Computed properties of Er2SbSe (R-3m)

Er2SbSe was modelled from Sc2SbSe (R-3m) by replacing Sc by Er.

Method
Our DFT code relaxed the cell in PBEsol, with our DFT code's soft PAW datasets, plane waves to 420 eV, Gaussian smearing of 0.1 eV. A copy was also relaxed with the hybrid HSE06 (our DFT code) and the machine-learned potential PET-OMat-S.

Computing times, on virtual CPUs of a shared AMD EPYC server
Method | k-points | One run
PBEsol (our DFT code) | 11×11×11 | 53 s on 4 CPUs
r2SCAN (our DFT code) | 11×11×11 | 2.2 min on 4 CPUs
mBEEF (VASP) | 11×11×11 | not given
HSE06 (our DFT code) | 9×9×9 | 3.9 min on 16 CPUs
PET-OMat-S | n/a | under 1 s on 1 CPU
One run is the wall time to compute the 4-atom cell from scratch, at fixed geometry with those k-points, plus any analysis of its bands, orbitals and charges, which differs between methods.

PBEsol: Without U the 4f levels lie too near the Fermi level. HSE06: An open 4f shell can settle in one of several states, which need not be the lowest. The Fermi velocity is from interpolated bands, which at times puts it 10 to 20% too low. HSE06 tends to make a metal's bands too wide and its moments too large, so a GGA is often nearer to measurement. The density of states is a broadened average over interpolated bands, and can be 20% or more from the value at the Fermi level itself. The spins were started parallel, and another order may lie lower.

Structure
data_Er2SbSe
_symmetry_space_group_name_H-M 'R-3m'
_symmetry_Int_Tables_number 166
_cell_length_a 4.221
_cell_length_b 4.221
_cell_length_c 20.675
_cell_angle_alpha 90
_cell_angle_beta 90
_cell_angle_gamma 120
loop_
_atom_site_label
_atom_site_fract_x
_atom_site_fract_y
_atom_site_fract_z
Er1 0 0 0.2469
Se1 0 0 0.5
Sb1 0 0 0

Properties
Formation energy (eV/atom): PBEsol gives −1.581, PET-OMat-S gives −1.386
Spin moment per atom (μB): PBEsol gives 1.25, HSE06 gives 1.52
Volume per atom (Å³): PBEsol gives 26.58, HSE06 gives 26.04, PET-OMat-S gives 26.17
Bulk modulus (GPa): PET-OMat-S gives 66
Density of states at E_F (states/eV per atom): PBEsol gives 3.86, HSE06 gives 0.35
Mean Fermi velocity (10⁵ m/s): PBEsol gives 0.4

It has no band gap in PBEsol, and the states at the Fermi level are mainly Er f. It has none in HSE06 either. All-electron WC in the program FLEUR disagrees on the density of states at E_F, giving 8.87 states/eV per atom.

Stability
At 0 K, PET-OMat-S finds no imaginary vibration in a supercell of 16 atoms.